Computed properties of ZrTi2In5 (I4/mmm)

The starting structure is a calculated one from the Alexandria database (agm002358581).

Method
Our DFT code relaxed the cell in r2SCAN, with our DFT code's soft PAW datasets, plane waves to 500 eV, Gaussian smearing of 0.1 eV. That geometry also served for the hybrid HSE06 (our DFT code). A copy was also relaxed with PBEsol (our DFT code) and the machine-learned potential PET-OMat-S.

Computing times, on virtual CPUs of a shared AMD EPYC server
Method | k-points | One run
r2SCAN (our DFT code) | 9×9×9 | 70 s on 1 CPU
r2SCAN (VASP) | 9×9×9 | not given
PBEsol (our DFT code) | 9×9×9 | 51 s on 1 CPU
r2SCAN (our DFT code, second run) | 9×9×9 | 37 s on 1 CPU
HSE06 (our DFT code) | 9×9×9 | 94 s on 16 CPUs
HSEsol (our DFT code) | 9×9×9 | 35 s on 16 CPUs
PET-OMat-S | n/a | under 1 s on 1 CPU
One run is the wall time to compute the 8-atom cell from scratch, at fixed geometry with those k-points, plus any analysis of its bands, orbitals and charges, which differs between methods.

HSE06 tends to make a metal's bands too wide and its moments too large, so a GGA is often nearer to measurement. The density of states is a broadened average over interpolated bands, and can be 20% or more from the value at the Fermi level itself.

Properties
Property | Method and value
Formation energy (eV/atom) | r2SCAN gives −0.305, PBEsol gives −0.267, PET-OMat-S gives −0.198
Volume per atom (Å³) | r2SCAN gives 20.59, PBEsol gives 20.03, PET-OMat-S gives 21.04
Bulk modulus (GPa) | PBEsol gives 97, PET-OMat-S gives 80
Density of states at E_F (states/eV per atom) | r2SCAN gives 0.48, HSE06 gives 0.36, PBEsol gives 0.53
Shear modulus (GPa) | PBEsol gives 57, PET-OMat-S gives 43
Debye temperature from elasticity (K) | PBEsol gives 328, PET-OMat-S gives 287
Highest phonon at Γ (cm⁻¹) | PBEsol gives 256, PET-OMat-S gives 233

It has no band gap in r2SCAN, and the states at the Fermi level are mainly Ti d. It has none in HSE06 or HSEsol either.

Stability
At 0 K, PBEsol finds no imaginary vibration at the zone centre.

Structure
The crystal is tetragonal, I4/mmm (No. 139), with a = 4.287 Å, c = 17.924 Å. Its sites are Ti 4e (0, 0, 0.2446); Zr 2a (0, 0, 0); In 2b (0, 0, 1/2), 8g (0, 1/2, 0.1343).